Relaxed structures: ScTaO4

In ScTaO4, one Ta atom in 4 was replaced by Nb, Mo or Hf. All runs used one cell of 24 atoms, in which the atoms and the lattice relaxed.

Nb substituting for Ta in ScTaO4 (P2/c), 1 in 4, relaxed in r2SCAN:
24
Lattice="-4.6874 0 -5.1084 4.9325 0 -5.1022 4.81 -5.6893 0.0031" pbc="T T T"
Ta 2.623 -3.859 -8.938
Sc 0.215 -1.007 -8.934
O 3.869 -5.035 -8.133
O 3.643 -2.238 -7.988
O 1.535 -3.452 -7.327
O 1.304 -0.661 -7.173
Sc 4.97 -4.67 -6.38
Ta 2.558 -1.835 -6.38
O -1 -0.659 -5.584
O 3.812 -0.661 -5.587
O -1.221 -3.457 -5.428
O 3.581 -3.452 -5.433
O 1.473 -2.238 -4.773
O 6.285 -2.242 -4.776
O 1.248 -5.035 -4.627
O 6.056 -5.033 -4.619
Ta 2.493 -3.859 -3.822
Sc 0.092 -1.011 -3.829
O 3.748 -5.033 -3.033
O 3.519 -2.242 -2.876
O 1.405 -3.457 -2.229
O 1.184 -0.659 -2.074
Sc 4.834 -4.67 -1.271
Nb 2.436 -1.806 -1.275

Nb substituting for Ta in ScTaO4 (P2/c), 1 in 4, relaxed in PBEsol:
24
Lattice="-4.6774 0 -5.0906 4.9216 0 -5.0839 4.7995 -5.6695 0.0033" pbc="T T T"
Ta 2.617 -3.845 -8.908
Sc 0.214 -1.003 -8.903
O 3.865 -5.022 -8.102
O 3.637 -2.231 -7.963
O 1.53 -3.44 -7.298
O 1.296 -0.654 -7.151
Sc 4.958 -4.655 -6.358
Ta 2.552 -1.828 -6.357
O -0.996 -0.653 -5.563
O 3.809 -0.654 -5.564
O -1.218 -3.443 -5.416
O 3.575 -3.44 -5.417
O 1.468 -2.231 -4.752
O 6.27 -2.234 -4.756
O 1.24 -5.022 -4.613
O 6.038 -5.021 -4.606
Ta 2.488 -3.845 -3.807
Sc 0.092 -1.007 -3.815
O 3.745 -5.021 -3.019
O 3.512 -2.234 -2.868
O 1.401 -3.443 -2.215
O 1.179 -0.653 -2.068
Sc 4.824 -4.655 -1.266
Nb 2.43 -1.802 -1.27

Mo substituting for Ta in ScTaO4 (P2/c), 1 in 4, spin-polarized, relaxed in r2SCAN:
24
Lattice="-4.6712 0 -5.0675 4.9591 0 -5.1008 4.8152 -5.6765 -0.0167" pbc="T T T"
Ta 2.665 -3.854 -8.916
Sc 0.252 -1.02 -8.897
O 3.91 -5.028 -8.127
O 3.676 -2.234 -7.966
O 1.565 -3.434 -7.317
O 1.339 -0.645 -7.152
Sc 4.995 -4.647 -6.372
Ta 2.588 -1.822 -6.364
O -0.974 -0.651 -5.608
O 3.836 -0.645 -5.575
O -1.199 -3.43 -5.39
O 3.61 -3.434 -5.41
O 6.291 -2.251 -4.83
O 1.499 -2.234 -4.761
O 1.265 -5.028 -4.6
O 6.076 -5.038 -4.618
Ta 2.51 -3.854 -3.811
Sc 0.108 -1.028 -3.813
O 3.771 -5.038 -3.042
O 3.555 -2.251 -2.83
O 1.414 -3.43 -2.236
O 1.19 -0.651 -2.018
Sc 4.851 -4.647 -1.288
Mo 2.444 -1.826 -1.279

Mo substituting for Ta in ScTaO4 (P2/c), 1 in 4, spin-polarized, relaxed in PBEsol:
24
Lattice="-4.6542 0 -5.0537 4.946 0 -5.0916 4.8001 -5.6566 -0.019" pbc="T T T"
Ta 2.656 -3.836 -8.897
Sc 0.255 -1.014 -8.877
O 3.908 -5.009 -8.11
O 3.673 -2.227 -7.95
O 1.56 -3.425 -7.297
O 1.333 -0.637 -7.136
Sc 4.984 -4.635 -6.363
Ta 2.582 -1.817 -6.35
O -0.97 -0.654 -5.594
O 3.832 -0.637 -5.565
O -1.199 -3.417 -5.39
O 3.605 -3.425 -5.404
O 1.492 -2.227 -4.751
O 6.277 -2.234 -4.805
O 1.257 -5.009 -4.591
O 6.051 -5.025 -4.612
Ta 2.509 -3.836 -3.804
Sc 0.109 -1.02 -3.804
O 3.768 -5.025 -3.035
O 3.542 -2.234 -2.842
O 1.418 -3.417 -2.219
O 1.189 -0.654 -2.015
Sc 4.835 -4.635 -1.284
Mo 2.437 -1.83 -1.278

Hf substituting for Ta in ScTaO4 (P2/c), 1 in 4, spin-polarized, relaxed in r2SCAN:
24
Lattice="-4.718 0 -5.1638 4.9491 0 -5.1432 4.8335 -5.7017 0.0103" pbc="T T T"
Ta 2.631 -3.858 -9.016
Sc 0.202 -0.997 -9.019
O 3.875 -5.04 -8.191
O 3.638 -2.231 -8.056
O 1.544 -3.468 -7.361
O 1.301 -0.676 -7.235
Sc 4.978 -4.71 -6.422
Ta 2.561 -1.846 -6.437
O 3.821 -0.676 -5.638
O -0.939 -0.607 -5.612
O -1.227 -3.484 -5.455
O 3.578 -3.468 -5.512
O 1.484 -2.231 -4.817
O 1.248 -5.04 -4.683
O 6.284 -2.265 -4.723
O 6.102 -5.03 -4.649
Ta 2.491 -3.858 -3.858
Sc 0.087 -0.989 -3.865
O 3.739 -5.03 -3.061
O 3.556 -2.265 -2.987
O 1.401 -3.484 -2.275
O 1.112 -0.607 -2.118
Sc 4.862 -4.71 -1.287
Hf 2.446 -1.848 -1.283

Hf substituting for Ta in ScTaO4 (P2/c), 1 in 4, spin-polarized, relaxed in PBEsol:
24
Lattice="-4.7128 0 -5.1441 4.9427 0 -5.1227 4.8278 -5.6773 0.0107" pbc="T T T"
Ta 2.627 -3.842 -8.982
Sc 0.201 -0.994 -8.983
O 3.874 -5.024 -8.155
O 3.636 -2.224 -8.028
O 1.541 -3.451 -7.332
O 1.296 -0.667 -7.212
Sc 4.968 -4.692 -6.393
Ta 2.558 -1.836 -6.411
O 3.819 -0.667 -5.611
O -0.935 -0.601 -5.586
O 3.574 -3.451 -5.491
O -1.224 -3.47 -5.439
O 1.479 -2.224 -4.795
O 1.241 -5.024 -4.668
O 6.278 -2.255 -4.702
O 6.088 -5.016 -4.634
Sc 0.086 -0.987 -3.85
Ta 2.489 -3.842 -3.841
O 3.74 -5.016 -3.045
O 3.55 -2.255 -2.977
O 1.397 -3.47 -2.261
O 1.107 -0.601 -2.114
Sc 4.86 -4.692 -1.286
Hf 2.443 -1.828 -1.278
